Relaxed structures: Cd2SeTe

In Cd2SeTe, every Cd atom was replaced by Zn or Hg. Each began in the structure of Cd2SeTe, and the atoms and the lattice relaxed within its symmetry.

Cd2SeTe (P3m1), relaxed in r2SCAN (our DFT code):
{"group": "P3m1", "cell": {"a": 4.49, "c": 21.979}, "sites": [["Cd", "1a", 0, 0, 0.1718], ["Cd", "1a", 0, 0, 0.4844], ["Cd", "1a", 0, 0, 0.8389], ["Cd", "1c", "2/3", "1/3", 0.0157], ["Cd", "1c", "2/3", "1/3", 0.3279], ["Cd", "1c", "2/3", "1/3", 0.6619], ["Se", "1a", 0, 0, 0.293], ["Se", "1c", "2/3", "1/3", 0.1367], ["Se", "1c", "2/3", "1/3", 0.4492], ["Te", "1a", 0, 0, 0.6138], ["Te", "1a", 0, 0, 0.9677], ["Te", "1c", "2/3", "1/3", 0.7907]]}

Cd2SeTe (P3m1), relaxed in PBEsol (our DFT code):
{"group": "P3m1", "cell": {"a": 4.446, "c": 21.778}, "sites": [["Cd", "1a", 0, 0, 0.1716], ["Cd", "1a", 0, 0, 0.4847], ["Cd", "1a", 0, 0, 0.8388], ["Cd", "1c", "2/3", "1/3", 0.0155], ["Cd", "1c", "2/3", "1/3", 0.328], ["Cd", "1c", "2/3", "1/3", 0.6622], ["Se", "1a", 0, 0, 0.293], ["Se", "1c", "2/3", "1/3", 0.1364], ["Se", "1c", "2/3", "1/3", 0.4494], ["Te", "1a", 0, 0, 0.614], ["Te", "1a", 0, 0, 0.9674], ["Te", "1c", "2/3", "1/3", 0.7907]]}

Zn2SeTe (P3m1), relaxed in r2SCAN (our DFT code):
{"group": "P3m1", "cell": {"a": 4.163, "c": 20.497}, "sites": [["Se", "1a", 0, 0, 0.2921], ["Se", "1c", "2/3", "1/3", 0.1353], ["Se", "1c", "2/3", "1/3", 0.4488], ["Te", "1a", 0, 0, 0.6146], ["Te", "1a", 0, 0, 0.9674], ["Te", "1c", "2/3", "1/3", 0.791], ["Zn", "1a", 0, 0, 0.1718], ["Zn", "1a", 0, 0, 0.4853], ["Zn", "1a", 0, 0, 0.8389], ["Zn", "1c", "2/3", "1/3", 0.0155], ["Zn", "1c", "2/3", "1/3", 0.3286], ["Zn", "1c", "2/3", "1/3", 0.6625]]}

Zn2SeTe (P3m1), relaxed in PBEsol (our DFT code):
{"group": "P3m1", "cell": {"a": 4.134, "c": 20.36}, "sites": [["Se", "1a", 0, 0, 0.2921], ["Se", "1c", "2/3", "1/3", 0.1353], ["Se", "1c", "2/3", "1/3", 0.449], ["Te", "1a", 0, 0, 0.6146], ["Te", "1a", 0, 0, 0.9672], ["Te", "1c", "2/3", "1/3", 0.7909], ["Zn", "1a", 0, 0, 0.1717], ["Zn", "1a", 0, 0, 0.4853], ["Zn", "1a", 0, 0, 0.8389], ["Zn", "1c", "2/3", "1/3", 0.0155], ["Zn", "1c", "2/3", "1/3", 0.3285], ["Zn", "1c", "2/3", "1/3", 0.6626]]}

Zn2SeTe (P3m1), relaxed in LDA (CP2K):
{"group": "P3m1", "cell": {"a": 4.102, "c": 20.219}, "sites": [["Se", "1a", 0, 0, 0.2922], ["Se", "1c", "2/3", "1/3", 0.1355], ["Se", "1c", "2/3", "1/3", 0.4488], ["Te", "1a", 0, 0, 0.6143], ["Te", "1a", 0, 0, 0.9674], ["Te", "1c", "2/3", "1/3", 0.7909], ["Zn", "1a", 0, 0, 0.1718], ["Zn", "1a", 0, 0, 0.4851], ["Zn", "1a", 0, 0, 0.839], ["Zn", "1c", "2/3", "1/3", 0.0157], ["Zn", "1c", "2/3", "1/3", 0.3284], ["Zn", "1c", "2/3", "1/3", 0.6625]]}

Hg2SeTe (P3m1), relaxed in r2SCAN (our DFT code):
{"group": "P3m1", "cell": {"a": 4.509, "c": 22.159}, "sites": [["Hg", "1a", 0, 0, 0.171], ["Hg", "1a", 0, 0, 0.4859], ["Hg", "1a", 0, 0, 0.8392], ["Hg", "1c", "2/3", "1/3", 0.0145], ["Hg", "1c", "2/3", "1/3", 0.3281], ["Hg", "1c", "2/3", "1/3", 0.663], ["Se", "1a", 0, 0, 0.2925], ["Se", "1c", "2/3", "1/3", 0.1351], ["Se", "1c", "2/3", "1/3", 0.4498], ["Te", "1a", 0, 0, 0.6151], ["Te", "1a", 0, 0, 0.9667], ["Te", "1c", "2/3", "1/3", 0.7909]]}

Hg2SeTe (P3m1), relaxed in PBEsol (our DFT code):
{"group": "P3m1", "cell": {"a": 4.469, "c": 21.953}, "sites": [["Hg", "1a", 0, 0, 0.1708], ["Hg", "1a", 0, 0, 0.4861], ["Hg", "1a", 0, 0, 0.8391], ["Hg", "1c", "2/3", "1/3", 0.0143], ["Hg", "1c", "2/3", "1/3", 0.3281], ["Hg", "1c", "2/3", "1/3", 0.6631], ["Se", "1a", 0, 0, 0.2925], ["Se", "1c", "2/3", "1/3", 0.1351], ["Se", "1c", "2/3", "1/3", 0.45], ["Te", "1a", 0, 0, 0.6152], ["Te", "1a", 0, 0, 0.9666], ["Te", "1c", "2/3", "1/3", 0.7909]]}

Hg2SeTe (P3m1), held on the lattice of Cd2SeTe, relaxed in r2SCAN (our DFT code):
{"group": "P3m1", "cell": {"a": 4.49, "c": 21.979}, "sites": [["Hg", "1a", 0, 0, 0.1709], ["Hg", "1a", 0, 0, 0.4855], ["Hg", "1a", 0, 0, 0.8392], ["Hg", "1c", "2/3", "1/3", 0.0146], ["Hg", "1c", "2/3", "1/3", 0.3278], ["Hg", "1c", "2/3", "1/3", 0.6628], ["Se", "1a", 0, 0, 0.2928], ["Se", "1c", "2/3", "1/3", 0.1356], ["Se", "1c", "2/3", "1/3", 0.4499], ["Te", "1a", 0, 0, 0.615], ["Te", "1a", 0, 0, 0.9669], ["Te", "1c", "2/3", "1/3", 0.7909]]}

Hg2SeTe (P3m1), held on the lattice of Cd2SeTe, relaxed in PBEsol (our DFT code):
{"group": "P3m1", "cell": {"a": 4.446, "c": 21.778}, "sites": [["Hg", "1a", 0, 0, 0.1707], ["Hg", "1a", 0, 0, 0.4857], ["Hg", "1a", 0, 0, 0.8391], ["Hg", "1c", "2/3", "1/3", 0.0145], ["Hg", "1c", "2/3", "1/3", 0.3278], ["Hg", "1c", "2/3", "1/3", 0.6629], ["Se", "1a", 0, 0, 0.2927], ["Se", "1c", "2/3", "1/3", 0.1355], ["Se", "1c", "2/3", "1/3", 0.4501], ["Te", "1a", 0, 0, 0.615], ["Te", "1a", 0, 0, 0.9667], ["Te", "1c", "2/3", "1/3", 0.7909]]}
